Computed properties of Ni3Pd (P-3m1)

Ni3Pd was derived from Co3Pd (P-3m1; itself made from Co by substitution) by replacing Co by Ni.

Method
The geometry is from PBEsol (VASP, 450 eV cutoff) under symmetry constraints. Values from the machine-learned potential PET-OMat-S follow a separate relaxation.

Computing times, on virtual CPUs of a shared server
Method | k-points | One run
PBEsol (VASP) | 13×13×1 | 3.9 min on 16 CPUs
PET-OMat-S | n/a | under 1 s on 1 CPU
One run is the wall time to compute the 16-atom cell from scratch, at fixed geometry with those k-points, plus any analysis of its bands, orbitals and charges, which differs between methods.

The density of states is a broadened average over interpolated bands, and can be 20% or more from the value at the Fermi level itself. The spins were started parallel, and another order may lie lower.

Structure
Trigonal, P-3m1 (No. 164), with a = 2.563 Å, c = 32.759 Å
Ni 2d (2/3, 1/3, 0.2931), 2d (1/3, 2/3, 0.2343), 2d (1/3, 2/3, 0.1024), 2d (1/3, 2/3, 0.3523), 2d (2/3, 1/3, 0.4113), 2d (1/3, 2/3, 0.4704)
Pd 2d (2/3, 1/3, 0.1682), 2d (2/3, 1/3, 0.0368)

Properties
Property | PBEsol | PET-OMat-S
Formation energy (eV/atom) | 0.104 | 0.097
Spin moment per atom (μB) | 0.55 | n/a
Volume per atom (Å³) | 11.65 | 12.13
Bulk modulus (GPa) | n/a | 188
Density of states within 0.4 eV of E_F (states/eV per atom) | 1.65 | n/a

It has no band gap in PBEsol, and the states at the Fermi level are mainly Ni d. The force field EAM disagrees on the bulk modulus, giving 140 GPa.

Stability
At 0 K, PET-OMat-S finds no imaginary vibration at the zone centre. In PBEsol it is unstable against its elements.